Relaxed structures: CaC2

Films of CaC2 with (001) faces were cut to different thicknesses. Each has the bulk's composition, and bare surfaces. The in-plane lattice was held at the bulk's, and all atoms relaxed.

CaC2 (Cmcm), relaxed in PBE (VASP):
{"group": "Cmcm", "cell": {"a": 3.757, "b": 8.757, "c": 4.765}, "sites": [["C", "8f", 0, 0.4386, 0.6032], ["Ca", "4c", 0, 0.1461, 0.75]]}

The (001) surface of CaC2 (Cmcm), 4.8 Å film, relaxed in PBE (VASP):
6
Lattice="4.7641 0.0002 0 -1.4815 3.4525 0 0 0 16.7814" pbc="T T F"
Ca 0.804 0.345 6.636
C 3.158 1.355 6.626
C 3.654 1.568 7.848
C -0.371 1.885 8.933
Ca 2.478 3.108 10.145
C 0.124 2.097 10.155

The (001) surface of CaC2 (Cmcm), 7.1 Å film, relaxed in PBE (VASP):
9
Lattice="4.7641 0.0002 0 -1.4815 3.4525 0 0 0 19.1639" pbc="T T F"
Ca 0.961 0.412 6.845
C 3.224 1.383 6.762
C 3.794 1.628 7.916
C -0.034 2.03 8.846
Ca 2.194 2.985 9.582
C -0.034 2.03 10.318
C 3.794 1.628 11.248
Ca 0.961 0.412 12.319
C 3.224 1.383 12.402

The (001) surface of CaC2 (Cmcm), 9.5 Å film, relaxed in PBE (VASP):
12
Lattice="4.7641 0.0002 0 -1.4815 3.4525 0 0 0 21.5464" pbc="T T F"
C 3.128 1.342 6.782
Ca 0.859 0.368 6.906
C 3.682 1.58 7.939
C -0.188 1.964 8.914
Ca 2.054 2.926 9.575
C -0.189 1.963 10.383
C 3.472 1.49 11.164
Ca 1.228 0.527 11.971
C 3.47 1.489 12.632
C -0.4 1.873 13.607
Ca 2.424 3.084 14.64
C 0.155 2.111 14.765

The (001) surface of CaC2 (Cmcm), 11.9 Å film, relaxed in PBE (VASP):
15
Lattice="4.7641 0.0002 0 -1.4815 3.4525 0 0 0 23.9289" pbc="T T F"
C 3.204 1.375 6.761
Ca 0.933 0.4 6.914
C 3.724 1.598 7.938
C -0.146 1.982 8.924
Ca 2.135 2.96 9.622
C -0.122 1.992 10.371
C 3.58 1.536 11.226
Ca 1.313 0.564 11.964
C 3.58 1.536 12.703
C -0.122 1.992 13.558
Ca 2.135 2.96 14.307
C -0.146 1.982 15.005
C 3.724 1.598 15.991
Ca 0.933 0.4 17.014
C 3.204 1.375 17.168
